Relaxed structures: SnMoS4

In SnMoS4, every S atom was replaced by Se or Te. Each began in the structure of SnMoS4, and the atoms and the lattice relaxed within its symmetry.

SnMoS4 (P3m1), unstable to distortion according to a learned potential, relaxed in vdW-DF-C09 (SIESTA):
{"group": "P3m1", "cell": {"a": 3.464, "c": 11.383}, "sites": [["Mo", "1b", "1/3", "2/3", 0.6268], ["S", "1a", 0, 0, 0.5005], ["S", "1a", 0, 0, 0.9845], ["S", "1b", "1/3", "2/3", 0.262], ["S", "1c", "2/3", "1/3", 0.7526], ["Sn", "1c", "2/3", "1/3", 0.1236]]}

SnMoSe4 (P3m1), unstable to distortion according to a learned potential, relaxed in vdW-DF-C09 (SIESTA):
{"group": "P3m1", "cell": {"a": 3.622, "c": 12.097}, "sites": [["Mo", "1b", "1/3", "2/3", 0.6266], ["Se", "1a", 0, 0, 0.4984], ["Se", "1a", 0, 0, 0.9836], ["Se", "1b", "1/3", "2/3", 0.2633], ["Se", "1c", "2/3", "1/3", 0.7544], ["Sn", "1c", "2/3", "1/3", 0.1238]]}

SnMoTe4 (P3m1), unstable to distortion according to a learned potential, relaxed in rev-vdW-DF2 (VASP):
{"group": "P3m1", "cell": {"a": 3.736, "c": 14.045}, "sites": [["Mo", "1b", "1/3", "2/3", 0.6268], ["Sn", "1c", "2/3", "1/3", 0.1234], ["Te", "1a", 0, 0, 0.5024], ["Te", "1a", 0, 0, 0.9753], ["Te", "1b", "1/3", "2/3", 0.2711], ["Te", "1c", "2/3", "1/3", 0.7511]]}

SnMoTe4 (P3m1), unstable to distortion according to a learned potential, relaxed in vdW-DF-C09 (SIESTA):
{"group": "P3m1", "cell": {"a": 3.724, "c": 13.811}, "sites": [["Mo", "1b", "1/3", "2/3", 0.6264], ["Sn", "1c", "2/3", "1/3", 0.1239], ["Te", "1a", 0, 0, 0.4991], ["Te", "1a", 0, 0, 0.9703], ["Te", "1b", "1/3", "2/3", 0.2767], ["Te", "1c", "2/3", "1/3", 0.7536]]}

SnMoSe4 (P3m1), held on the lattice of SnMoS4, relaxed in rev-vdW-DF2 (VASP):
{"group": "P3m1", "cell": {"a": 3.473, "c": 11.722}, "sites": [["Mo", "1b", "1/3", "2/3", 0.6265], ["Se", "1a", 0, 0, 0.4897], ["Se", "1a", 0, 0, 0.9772], ["Se", "1b", "1/3", "2/3", 0.2703], ["Se", "1c", "2/3", "1/3", 0.762], ["Sn", "1c", "2/3", "1/3", 0.1242]]}

SnMoSe4 (P3m1), held on the lattice of SnMoS4, relaxed in vdW-DF-C09 (SIESTA):
{"group": "P3m1", "cell": {"a": 3.464, "c": 11.384}, "sites": [["Mo", "1b", "1/3", "2/3", 0.6269], ["Se", "1a", 0, 0, 0.4868], ["Se", "1a", 0, 0, 0.9721], ["Se", "1b", "1/3", "2/3", 0.2746], ["Se", "1c", "2/3", "1/3", 0.7656], ["Sn", "1c", "2/3", "1/3", 0.1241]]}
